Relaxed structures: InSbO3

In InSbO3, one Sb atom in 7 was replaced by Ge or Pb. All runs used one cell of 35 atoms, in which the atoms and the lattice relaxed.

InSbO3 (R3m), relaxed in HSE06:
{"group": "R3m", "cell": {"a": 5.95, "c": 7.752}, "sites": [["In", "3a", 0, 0, 0.9985], ["O", "9b", 0.0368, 0.5184, 0.4422], ["Sb", "3a", 0, 0, 0.6121]]}

InSbO3 (R3m), relaxed in r2SCAN+rVV10:
{"group": "R3m", "cell": {"a": 5.946, "c": 7.605}, "sites": [["In", "3a", 0, 0, 0.0002], ["O", "9b", 0.0379, 0.5189, 0.4435], ["Sb", "3a", 0, 0, 0.6066]]}

Ge substituting for Sb in InSbO3 (R3m), 1 in 7, spin-polarized, relaxed in HSE06:
{"group": "R3", "cell": {"a": 15.714, "c": 7.792}, "sites": [["Ge", "3a", 0, 0, 0.6564], ["In", "3a", 0, 0, 0.0121], ["In", "9b", 0.048, 0.2363, 0.6594], ["In", "9b", 0.1434, 0.7143, 0.9978], ["O", "9b", 0.0216, 0.106, 0.7787], ["O", "9b", 0.0363, 0.6294, 0.7745], ["O", "9b", 0.0698, 0.3462, 0.4383], ["O", "9b", 0.0858, 0.8674, 0.4387], ["O", "9b", 0.1335, 0.1063, 0.1102], ["O", "9b", 0.1627, 0.8205, 0.773], ["O", "9b", 0.178, 0.4534, 0.1055], ["Sb", "9b", 0.048, 0.2404, 0.276], ["Sb", "9b", 0.142, 0.7145, 0.6119]]}

Ge substituting for Sb in InSbO3 (R3m), 1 in 7, spin-polarized, relaxed in PBEsol:
{"group": "R3", "cell": {"a": 15.696, "c": 7.736}, "sites": [["Ge", "3a", 0, 0, 0.6522], ["In", "3a", 0, 0, 0.0117], ["In", "9b", 0.0482, 0.2364, 0.6595], ["In", "9b", 0.1436, 0.7144, 0.9972], ["O", "9b", 0.0226, 0.1063, 0.7807], ["O", "9b", 0.0362, 0.6291, 0.7762], ["O", "9b", 0.07, 0.3468, 0.4414], ["O", "9b", 0.0862, 0.8672, 0.4395], ["O", "9b", 0.1339, 0.1061, 0.1109], ["O", "9b", 0.1618, 0.8201, 0.7748], ["O", "9b", 0.1769, 0.4519, 0.107], ["Sb", "9b", 0.0481, 0.2413, 0.2714], ["Sb", "9b", 0.1414, 0.7143, 0.6068]]}

Ge substituting for Sb in InSbO3 (R3m), 1 in 7, spin-polarized, relaxed in r2SCAN:
{"group": "R3", "cell": {"a": 15.742, "c": 7.733}, "sites": [["Ge", "3a", 0, 0, 0.6535], ["In", "3a", 0, 0, 0.0118], ["In", "9b", 0.0478, 0.2363, 0.6602], ["In", "9b", 0.1434, 0.7144, 0.9982], ["O", "9b", 0.0215, 0.1056, 0.7792], ["O", "9b", 0.0366, 0.6297, 0.7753], ["O", "9b", 0.0698, 0.3459, 0.4396], ["O", "9b", 0.0857, 0.8676, 0.4395], ["O", "9b", 0.1337, 0.1063, 0.1103], ["O", "9b", 0.1628, 0.8205, 0.774], ["O", "9b", 0.178, 0.4534, 0.1063], ["Sb", "9b", 0.048, 0.2402, 0.2735], ["Sb", "9b", 0.142, 0.7147, 0.6089]]}

Ge substituting for Sb in InSbO3 (R3m), 1 in 7, spin-polarized, relaxed in r2SCAN+rVV10:
{"group": "R3", "cell": {"a": 15.703, "c": 7.643}, "sites": [["Ge", "3a", 0, 0, 0.6509], ["In", "3a", 0, 0, 0.0127], ["In", "9b", 0.0478, 0.2364, 0.6616], ["In", "9b", 0.1434, 0.7144, 0.9992], ["O", "9b", 0.0214, 0.1055, 0.7797], ["O", "9b", 0.0367, 0.6299, 0.7759], ["O", "9b", 0.0699, 0.3457, 0.4407], ["O", "9b", 0.0858, 0.8678, 0.4399], ["O", "9b", 0.1339, 0.1065, 0.1104], ["O", "9b", 0.1627, 0.8202, 0.7747], ["O", "9b", 0.1777, 0.4533, 0.1067], ["Sb", "9b", 0.048, 0.2402, 0.2708], ["Sb", "9b", 0.1419, 0.7147, 0.606]]}

Pb substituting for Sb in InSbO3 (R3m), 1 in 7, spin-polarized, relaxed in HSE06:
{"group": "R3", "cell": {"a": 15.753, "c": 7.739}, "sites": [["In", "3a", 0, 0, 0.9897], ["In", "9b", 0.0462, 0.2397, 0.6673], ["In", "9b", 0.1408, 0.7143, 0.9975], ["O", "9b", 0.0197, 0.1107, 0.7843], ["O", "9b", 0.0359, 0.7415, 0.1071], ["O", "9b", 0.0661, 0.3391, 0.4404], ["O", "9b", 0.0814, 0.8696, 0.4438], ["O", "9b", 0.1301, 0.105, 0.1102], ["O", "9b", 0.1683, 0.8211, 0.7746], ["O", "9b", 0.1862, 0.4613, 0.1098], ["Pb", "3a", 0, 0, 0.5968], ["Sb", "9b", 0.0464, 0.2328, 0.2787], ["Sb", "9b", 0.1467, 0.7148, 0.6111]]}

Pb substituting for Sb in InSbO3 (R3m), 1 in 7, spin-polarized, relaxed in PBEsol:
{"group": "R3", "cell": {"a": 15.713, "c": 7.668}, "sites": [["In", "3a", 0, 0, 0.0104], ["In", "9b", 0.047, 0.8068, 0.6688], ["In", "9b", 0.1397, 0.4265, 0.9995], ["O", "9b", 0.0024, 0.3928, 0.8958], ["O", "9b", 0.0187, 0.5109, 0.5569], ["O", "9b", 0.0204, 0.8927, 0.8846], ["O", "9b", 0.0557, 0.1962, 0.5548], ["O", "9b", 0.0736, 0.7011, 0.5607], ["O", "9b", 0.1107, 0.0179, 0.211], ["O", "9b", 0.1984, 0.7505, 0.2186], ["Pb", "3a", 0, 0, 0.4118], ["Sb", "9b", 0.0482, 0.8159, 0.0608], ["Sb", "9b", 0.149, 0.4359, 0.3942]]}

Pb substituting for Sb in InSbO3 (R3m), 1 in 7, spin-polarized, relaxed in r2SCAN:
{"group": "R3", "cell": {"a": 15.776, "c": 7.678}, "sites": [["In", "3a", 0, 0, 0.9894], ["In", "9b", 0.0462, 0.2394, 0.6681], ["In", "9b", 0.1407, 0.7143, 0.998], ["O", "9b", 0.0197, 0.1106, 0.7865], ["O", "9b", 0.0358, 0.7417, 0.1073], ["O", "9b", 0.0656, 0.3386, 0.4401], ["O", "9b", 0.0815, 0.8696, 0.4452], ["O", "9b", 0.13, 0.1052, 0.112], ["O", "9b", 0.169, 0.8211, 0.775], ["O", "9b", 0.1869, 0.4624, 0.1109], ["Pb", "3a", 0, 0, 0.5904], ["Sb", "9b", 0.0463, 0.2324, 0.2756], ["Sb", "9b", 0.1474, 0.7148, 0.6081]]}

Pb substituting for Sb in InSbO3 (R3m), 1 in 7, spin-polarized, relaxed in r2SCAN+rVV10:
{"group": "R3", "cell": {"a": 15.732, "c": 7.589}, "sites": [["In", "3a", 0, 0, 0.0089], ["In", "9b", 0.0476, 0.8072, 0.6672], ["In", "9b", 0.1401, 0.4274, 0.9979], ["O", "9b", 0.0047, 0.3984, 0.8941], ["O", "9b", 0.0153, 0.512, 0.5581], ["O", "9b", 0.0243, 0.8944, 0.8865], ["O", "9b", 0.0574, 0.2033, 0.5553], ["O", "9b", 0.0749, 0.702, 0.5592], ["O", "9b", 0.11, 0.0184, 0.212], ["O", "9b", 0.2029, 0.7484, 0.2203], ["Pb", "3a", 0, 0, 0.4125], ["Sb", "9b", 0.0483, 0.8147, 0.0613], ["Sb", "9b", 0.1478, 0.4348, 0.3942]]}
